Relaxed structures: Si3H

Biaxial strain was applied to a sheet of Si3H in its plane. Positive strain is tensile. Only the atoms relaxed in the strained cells.

A sheet of Si3H, -2% biaxial strain in its plane, relaxed in LDA (GPAW):
8
Lattice="1.8679 3.2352 0 -3.7357 0 0 0 0 23.0885" pbc="T T F"
H 0 2.157 6.487
Si 0 2.157 7.993
Si -1.868 1.078 8.789
Si -1.868 1.078 11.133
Si 0 2.157 11.956
Si 0 2.157 14.3
Si -1.868 1.078 15.096
H -1.868 1.078 16.602

A sheet of Si3H, -1% biaxial strain in its plane, relaxed in LDA (GPAW):
8
Lattice="1.8869 3.2682 0 -3.7738 0 0 0 0 23.0885" pbc="T T F"
H 0 2.179 6.508
Si 0 2.179 8.015
Si -1.887 1.089 8.793
Si -1.887 1.089 11.141
Si 0 2.179 11.948
Si 0 2.179 14.296
Si -1.887 1.089 15.074
H -1.887 1.089 16.58

A sheet of Si3H, +1% biaxial strain in its plane, relaxed in LDA (GPAW):
8
Lattice="1.925 3.3343 0 -3.8501 0 0 0 0 23.0885" pbc="T T F"
H 0 2.223 6.547
Si 0 2.223 8.055
Si -1.925 1.111 8.8
Si -1.925 1.111 11.155
Si 0 2.223 11.934
Si 0 2.223 14.289
Si -1.925 1.111 15.034
H -1.925 1.111 16.541

A sheet of Si3H, +2% biaxial strain in its plane, relaxed in LDA (GPAW):
8
Lattice="1.9441 3.3673 0 -3.8882 0 0 0 0 23.0885" pbc="T T F"
H 0 2.245 6.565
Si 0 2.245 8.072
Si -1.944 1.122 8.802
Si -1.944 1.122 11.161
Si 0 2.245 11.928
Si 0 2.245 14.286
Si -1.944 1.122 15.016
H -1.944 1.122 16.524
